Relaxed structures: Zr3Ti3Ir2

In Zr3Ti3Ir2, every Zr atom was replaced by V, Hf or Ta. Each began in the structure of Zr3Ti3Ir2, and the atoms and the lattice relaxed within its symmetry.

Zr3Ti3Ir2 (R32), relaxed in PBEsol (VASP):
{"group": "R32", "cell": {"a": 7.393, "c": 8.74}, "sites": [["Ir", "6c", 0, 0, 0.2537], ["Ti", "9e", 0, 0.2378, 0.5], ["Zr", "9d", 0, 0.7539, 0]]}

Zr3Ti3Ir2 (R32), relaxed in r2SCAN+rVV10 (our DFT code):
{"group": "R32", "cell": {"a": 7.473, "c": 8.727}, "sites": [["Ir", "6c", 0, 0, 0.2542], ["Ti", "9e", 0, 0.2347, 0.5], ["Zr", "9d", 0, 0.7561, 0]]}

Zr3Ti3Ir2 (R32), relaxed in HSE06 (our DFT code):
{"group": "R32", "cell": {"a": 7.535, "c": 8.638}, "sites": [["Ir", "6c", 0, 0, 0.2557], ["Ti", "9e", 0, 0.2296, 0.5], ["Zr", "9d", 0, 0.7593, 0]]}

Zr3Ti3Ir2 (R32), relaxed in HISS (our DFT code):
{"group": "R32", "cell": {"a": 7.524, "c": 8.646}, "sites": [["Ir", "6c", 0, 0, 0.2566], ["Ti", "9e", 0, 0.229, 0.5], ["Zr", "9d", 0, 0.7591, 0]]}

Ti3V3Ir2 (R32), relaxed in PBEsol (VASP):
{"group": "R32", "cell": {"a": 6.842, "c": 8.372}, "sites": [["Ir", "6c", 0, 0, 0.2458], ["Ti", "9e", 0, 0.2491, 0.5], ["V", "9d", 0, 0.7483, 0]]}

Ti3V3Ir2 (R32), relaxed in r2SCAN+rVV10 (our DFT code):
{"group": "R32", "cell": {"a": 6.871, "c": 8.406}, "sites": [["Ir", "6c", 0, 0, 0.2456], ["Ti", "9e", 0, 0.2491, 0.5], ["V", "9d", 0, 0.7484, 0]]}

Ti3V3Ir2 (R32), relaxed in HSE06 (our DFT code):
{"group": "R32", "cell": {"a": 6.87, "c": 8.377}, "sites": [["Ir", "6c", 0, 0, 0.2446], ["Ti", "9e", 0, 0.2484, 0.5], ["V", "9d", 0, 0.7483, 0]]}

Ti3V3Ir2 (R32), relaxed in HISS (our DFT code):
{"group": "R32", "cell": {"a": 6.947, "c": 8.168}, "sites": [["Ir", "6c", 0, 0, 0.2414], ["Ti", "9e", 0, 0.2433, 0.5], ["V", "9d", 0, 0.7504, 0]]}

Hf3Ti3Ir2 (R32), relaxed in PBEsol (VASP):
{"group": "R32", "cell": {"a": 7.187, "c": 9.096}, "sites": [["Hf", "9e", 0, 0.7392, 0.5], ["Ir", "6c", 0, 0, 0.2512], ["Ti", "9d", 0, 0.2568, 0]]}

Hf3Ti3Ir2 (R32), relaxed in r2SCAN+rVV10 (our DFT code):
{"group": "R32", "cell": {"a": 7.222, "c": 9.161}, "sites": [["Hf", "9e", 0, 0.7381, 0.5], ["Ir", "6c", 0, 0, 0.2511], ["Ti", "9d", 0, 0.2578, 0]]}

Hf3Ti3Ir2 (R32), relaxed in HSE06 (our DFT code):
{"group": "R32", "cell": {"a": 7.228, "c": 9.267}, "sites": [["Hf", "9e", 0, 0.7336, 0.5], ["Ir", "6c", 0, 0, 0.2525], ["Ti", "9d", 0, 0.2635, 0]]}

Hf3Ti3Ir2 (R32), relaxed in HISS (our DFT code):
{"group": "R32", "cell": {"a": 7.23, "c": 9.205}, "sites": [["Hf", "9e", 0, 0.7352, 0.5], ["Ir", "6c", 0, 0, 0.2524], ["Ti", "9d", 0, 0.2607, 0]]}

Ta3Ti3Ir2 (R32), relaxed in PBEsol (VASP):
{"group": "R32", "cell": {"a": 7.103, "c": 8.727}, "sites": [["Ir", "6c", 0, 0, 0.2524], ["Ta", "9e", 0, 0.7465, 0.5], ["Ti", "9d", 0, 0.2471, 0]]}

Ta3Ti3Ir2 (R32), relaxed in r2SCAN+rVV10 (our DFT code):
{"group": "R32", "cell": {"a": 7.126, "c": 8.762}, "sites": [["Ir", "6c", 0, 0, 0.2527], ["Ta", "9e", 0, 0.7465, 0.5], ["Ti", "9d", 0, 0.2472, 0]]}

Ta3Ti3Ir2 (R32), relaxed in HSE06 (our DFT code):
{"group": "R32", "cell": {"a": 7.132, "c": 8.772}, "sites": [["Ir", "6c", 0, 0, 0.2532], ["Ta", "9e", 0, 0.746, 0.5], ["Ti", "9d", 0, 0.2468, 0]]}

Ta3Ti3Ir2 (R32), relaxed in HISS (our DFT code):
{"group": "R32", "cell": {"a": 7.113, "c": 8.761}, "sites": [["Ir", "6c", 0, 0, 0.2536], ["Ta", "9e", 0, 0.7457, 0.5], ["Ti", "9d", 0, 0.2469, 0]]}

Ta3Ti3Ir2 (R32), held on the lattice of Zr3Ti3Ir2, relaxed in r2SCAN (our DFT code):
{"group": "R32", "cell": {"a": 7.509, "c": 8.732}, "sites": [["Ir", "6c", 0, 0, 0.2457], ["Ta", "9d", 0, 0.7507, 0], ["Ti", "9e", 0, 0.2427, 0.5]]}

Ta3Ti3Ir2 (R32), held on the lattice of Zr3Ti3Ir2, relaxed in PBEsol (VASP):
{"group": "R32", "cell": {"a": 7.389, "c": 8.748}, "sites": [["Ir", "6c", 0, 0, 0.2463], ["Ta", "9d", 0, 0.7483, 0], ["Ti", "9e", 0, 0.245, 0.5]]}

Ta3Ti3Ir2 (R32), held on the lattice of Zr3Ti3Ir2, relaxed in r2SCAN+rVV10 (our DFT code):
{"group": "R32", "cell": {"a": 7.473, "c": 8.726}, "sites": [["Ir", "6c", 0, 0, 0.2459], ["Ta", "9d", 0, 0.7504, 0], ["Ti", "9e", 0, 0.243, 0.5]]}

Ta3Ti3Ir2 (R32), held on the lattice of Zr3Ti3Ir2, relaxed in HSE06 (our DFT code):
{"group": "R32", "cell": {"a": 7.531, "c": 8.649}, "sites": [["Ir", "6c", 0, 0, 0.2455], ["Ta", "9d", 0, 0.7523, 0], ["Ti", "9e", 0, 0.24, 0.5]]}

Ta3Ti3Ir2 (R32), held on the lattice of Zr3Ti3Ir2, relaxed in HISS (our DFT code):
{"group": "R32", "cell": {"a": 7.523, "c": 8.648}, "sites": [["Ir", "6c", 0, 0, 0.2452], ["Ta", "9d", 0, 0.7541, 0], ["Ti", "9e", 0, 0.2384, 0.5]]}
